Relaxed structures: Mg2Bi

Films of Mg2Bi with (010) faces were cut to different thicknesses. Each has the bulk's composition, and bare surfaces. Indices refer to the conventional cell of the ordered crystal (Amm2). The in-plane lattice was held at the bulk's, and all atoms relaxed.

Mg2Bi (Amm2), relaxed in PBEsol (VASP):
{"group": "Amm2", "cell": {"a": 4.942, "b": 3.528, "c": 17.314}, "sites": [["Bi", "2b", 0.5, 0, 0.0956], ["Bi", "2b", 0.5, 0, 0.7974], ["Mg", "2a", 0, 0, 0.3354], ["Mg", "2a", 0, 0, 0.6689], ["Mg", "2a", 0, 0, 0.9889], ["Mg", "2b", 0.5, 0, 0.4471]]}

The (010) surface of Mg2Bi (Amm2), 3.5 Å film, relaxed in PBEsol (VASP):
12
Lattice="17.3142 0 0 0 4.9423 0 0 0 14.7638" pbc="T T F"
Bi 7.305 2.471 5.401
Mg 5.443 0 6.107
Mg 10.049 2.471 6.385
Mg 8.386 0 6.608
Mg 2.379 0 6.809
Bi 3.952 2.471 7.074
Bi 12.609 2.471 7.69
Mg 11.036 0 7.955
Mg 17.043 0 8.156
Mg 1.392 2.471 8.378
Mg 14.1 0 8.657
Bi 15.962 2.471 9.363

The (010) surface of Mg2Bi (Amm2), 5.3 Å film, relaxed in PBEsol (VASP):
18
Lattice="17.3142 0 0 0 4.9423 0 0 0 16.5276" pbc="T T F"
Mg 0.979 2.471 6.516
Mg 2.727 0 6.603
Bi 7.026 2.471 6.746
Bi 12.336 2.471 6.717
Mg 8.688 0 6.757
Mg 14.33 0 6.776
Mg 0.159 0 8.264
Mg 5.605 0 8.264
Mg 11.46 0 8.264
Bi 3.563 2.471 8.264
Mg 9.71 2.471 8.264
Bi 15.842 2.471 8.264
Mg 8.688 0 9.77
Mg 14.33 0 9.752
Bi 7.026 2.471 9.782
Bi 12.336 2.471 9.81
Mg 2.727 0 9.924
Mg 0.979 2.471 10.011

The (010) surface of Mg2Bi (Amm2), 7.1 Å film, relaxed in PBEsol (VASP):
24
Lattice="17.3142 0 0 0 4.9423 0 0 0 18.2914" pbc="T T F"
Bi 8.243 2.471 6.614
Mg 5.799 0 6.694
Mg 10.556 0 6.682
Bi 12.58 2.471 6.656
Bi 2.872 2.471 6.833
Mg 1.222 0 7.1
Mg 14.717 0 7.075
Mg 16.804 2.471 7.194
Mg 8.19 0 8.703
Mg 10.376 2.471 8.729
Mg 3.706 0 9.03
Bi 5.934 2.471 9.004
Mg 12.363 0 9.262
Bi 14.591 2.471 9.288
Mg 16.847 0 9.589
Mg 1.719 2.471 9.562
Mg 8.147 2.471 11.097
Mg 6.06 0 11.217
Mg 9.879 0 11.192
Bi 11.529 2.471 11.458
Mg 1.899 0 11.609
Mg 14.456 0 11.598
Bi 3.923 2.471 11.636
Bi 16.9 2.471 11.677
